Relaxed structures: TaNi4

In TaNi4, every Ta atom was replaced by Ti, Nb or Hf. Each began in the structure of TaNi4, and the atoms and the lattice relaxed within its symmetry.

TaNi4 (I4/m), relaxed in rev-vdW-DF2 (VASP):
{"group": "I4/m", "cell": {"a": 5.775, "c": 3.563}, "sites": [["Ni", "8h", 0.0961, 0.6935, 0.5], ["Ta", "2a", 0, 0, 0]]}

TaNi4 (I4/m), relaxed in r2SCAN-L (VASP):
{"group": "I4/m", "cell": {"a": 5.785, "c": 3.568}, "sites": [["Ni", "8h", 0.0959, 0.6932, 0.5], ["Ta", "2a", 0, 0, 0]]}

TaNi4 (I4/m), relaxed in HSE06 (our DFT code):
{"group": "I4/m", "cell": {"a": 5.773, "c": 3.509}, "sites": [["Ni", "8h", 0.097, 0.6945, 0.5], ["Ta", "2a", 0, 0, 0]]}

TaNi4 (I4/m), relaxed in HISS (our DFT code):
{"group": "I4/m", "cell": {"a": 5.754, "c": 3.488}, "sites": [["Ni", "8h", 0.0972, 0.6948, 0.5], ["Ta", "2a", 0, 0, 0]]}

TiNi4 (I4/m), relaxed in rev-vdW-DF2 (VASP):
{"group": "I4/m", "cell": {"a": 5.658, "c": 3.568}, "sites": [["Ni", "8h", 0.0946, 0.6948, 0.5], ["Ti", "2a", 0, 0, 0]]}

TiNi4 (I4/m), relaxed in r2SCAN-L (VASP):
{"group": "I4/m", "cell": {"a": 5.669, "c": 3.572}, "sites": [["Ni", "8h", 0.0944, 0.6944, 0.5], ["Ti", "2a", 0, 0, 0]]}

TiNi4 (I4/m), relaxed in HISS (our DFT code):
{"group": "I4/m", "cell": {"a": 5.634, "c": 3.505}, "sites": [["Ni", "8h", 0.0958, 0.696, 0.5], ["Ti", "2a", 0, 0, 0]]}

NbNi4 (I4/m), relaxed in r2SCAN (our DFT code):
{"group": "I4/m", "cell": {"a": 5.751, "c": 3.553}, "sites": [["Nb", "2a", 0, 0, 0], ["Ni", "8h", 0.0955, 0.6934, 0.5]]}

NbNi4 (I4/m), relaxed in rev-vdW-DF2 (VASP):
{"group": "I4/m", "cell": {"a": 5.773, "c": 3.563}, "sites": [["Nb", "2a", 0, 0, 0], ["Ni", "8h", 0.096, 0.6939, 0.5]]}

NbNi4 (I4/m), relaxed in r2SCAN-L (VASP):
{"group": "I4/m", "cell": {"a": 5.785, "c": 3.572}, "sites": [["Nb", "2a", 0, 0, 0], ["Ni", "8h", 0.0957, 0.6936, 0.5]]}

NbNi4 (I4/m), relaxed in HSE06 (our DFT code):
{"group": "I4/m", "cell": {"a": 5.761, "c": 3.519}, "sites": [["Nb", "2a", 0, 0, 0], ["Ni", "8h", 0.0964, 0.6954, 0.5]]}

NbNi4 (I4/m), relaxed in HISS (our DFT code):
{"group": "I4/m", "cell": {"a": 5.748, "c": 3.492}, "sites": [["Nb", "2a", 0, 0, 0], ["Ni", "8h", 0.0966, 0.6956, 0.5]]}

HfNi4 (I4/m), relaxed in rev-vdW-DF2 (VASP):
{"group": "I4/m", "cell": {"a": 5.808, "c": 3.673}, "sites": [["Hf", "2a", 0, 0, 0], ["Ni", "8h", 0.0883, 0.6894, 0.5]]}

HfNi4 (I4/m), relaxed in r2SCAN-L (VASP):
{"group": "I4/m", "cell": {"a": 5.824, "c": 3.679}, "sites": [["Hf", "2a", 0, 0, 0], ["Ni", "8h", 0.088, 0.6887, 0.5]]}

HfNi4 (I4/m), relaxed in HSE06 (our DFT code):
{"group": "I4/m", "cell": {"a": 5.823, "c": 3.637}, "sites": [["Hf", "2a", 0, 0, 0], ["Ni", "8h", 0.0894, 0.6893, 0.5]]}

HfNi4 (I4/m), relaxed in HISS (our DFT code):
{"group": "I4/m", "cell": {"a": 5.804, "c": 3.619}, "sites": [["Hf", "2a", 0, 0, 0], ["Ni", "8h", 0.09, 0.6897, 0.5]]}

HfNi4 (I4/m), held on the lattice of TaNi4, relaxed in r2SCAN (our DFT code):
{"group": "I4/m", "cell": {"a": 5.75, "c": 3.546}, "sites": [["Hf", "2a", 0, 0, 0], ["Ni", "8h", 0.0894, 0.6882, 0.5]]}

HfNi4 (I4/m), held on the lattice of TaNi4, relaxed in PBEsol (our DFT code):
{"group": "I4/m", "cell": {"a": 5.731, "c": 3.54}, "sites": [["Hf", "2a", 0, 0, 0], ["Ni", "8h", 0.0899, 0.6887, 0.5]]}

HfNi4 (I4/m), held on the lattice of TaNi4, relaxed in rev-vdW-DF2 (VASP):
{"group": "I4/m", "cell": {"a": 5.775, "c": 3.563}, "sites": [["Hf", "2a", 0, 0, 0], ["Ni", "8h", 0.0902, 0.689, 0.5]]}

HfNi4 (I4/m), held on the lattice of TaNi4, relaxed in r2SCAN-L (VASP):
{"group": "I4/m", "cell": {"a": 5.785, "c": 3.568}, "sites": [["Hf", "2a", 0, 0, 0], ["Ni", "8h", 0.0896, 0.6884, 0.5]]}

HfNi4 (I4/m), held on the lattice of TaNi4, relaxed in HSE06 (our DFT code):
{"group": "I4/m", "cell": {"a": 5.773, "c": 3.51}, "sites": [["Hf", "2a", 0, 0, 0], ["Ni", "8h", 0.0911, 0.6891, 0.5]]}

HfNi4 (I4/m), held on the lattice of TaNi4, relaxed in HISS (our DFT code):
{"group": "I4/m", "cell": {"a": 5.754, "c": 3.487}, "sites": [["Hf", "2a", 0, 0, 0], ["Ni", "8h", 0.0915, 0.6894, 0.5]]}
